Computed properties of In4AlPAs4 (Cm)

The starting structure is that of InAs (F-43m), with 1/5 of the In replaced by Al and 1/5 of the As replaced by P in one ordered arrangement.

r2SCAN: meta-GGA DFT (VASP), gave the structure
HSE06@PBE: hybrid DFT (GPAW), at the r2SCAN geometry
PBEsol: plane-wave DFT (VASP), relaxed for itself

Computing times, on virtual CPUs of a shared Intel Xeon server
Method | k-points | One run
r2SCAN (VASP) | 7×7×7 | not given
r2SCAN (GPAW) | 7×7×7 | 22 min on 8 CPUs
PBEsol (VASP) | 7×7×7 | not given
mBJ (VASP) | 7×7×7 | not given
HSE06@PBE (GPAW) | 4×4×4 | 16 min on 8 CPUs
One run is the wall time to compute the 10-atom cell from scratch, at fixed geometry with those k-points, plus any analysis of its bands, orbitals and charges, which differs between methods.

The formation energy's elemental references include orthorhombic P.

Band gap (eV): r2SCAN gives 0.63, HSE06@PBE gives 0.78, PBEsol gives 0.14
Formation energy (eV/atom): r2SCAN gives −0.432, PBEsol gives −0.242
Volume per atom (Å³): r2SCAN gives 26.64, PBEsol gives 26.43
Harmonic-mean electron mass (m_e): r2SCAN gives 0.050
Harmonic-mean hole mass (m_e): r2SCAN gives 0.11

In r2SCAN the gap is direct; the valence edge is mainly As p; the conduction edge is mainly In s and As s. The tight-binding model GFN1-xTB has no result, as it failed a test of convergence.

At 0 K, the machine-learned potential PET-OMAD-S finds no imaginary vibration in a supercell of 80 atoms.

data_In4AlPAs4
_symmetry_space_group_name_H-M 'Cm'
_symmetry_Int_Tables_number 8
_cell_length_a 14.019
_cell_length_b 4.217
_cell_length_c 10.36
_cell_angle_alpha 90
_cell_angle_beta 119.54
_cell_angle_gamma 90
loop_
_atom_site_label
_atom_site_fract_x
_atom_site_fract_y
_atom_site_fract_z
Al1 0.7954 0 0.9432
P1 0.2117 0 0.8192
As1 0.9865 0 0.9938
As2 0.7939 0 0.1797
As3 0.6033 0 0.4071
As4 0.4037 0 0.5986
In1 0.5949 0 0.1476
In2 0.3964 0 0.3399
In3 0.2052 0 0.5663
In4 0.009 0 0.7545

Al has 2 As at 2.46 and 2 P at 2.45 Å.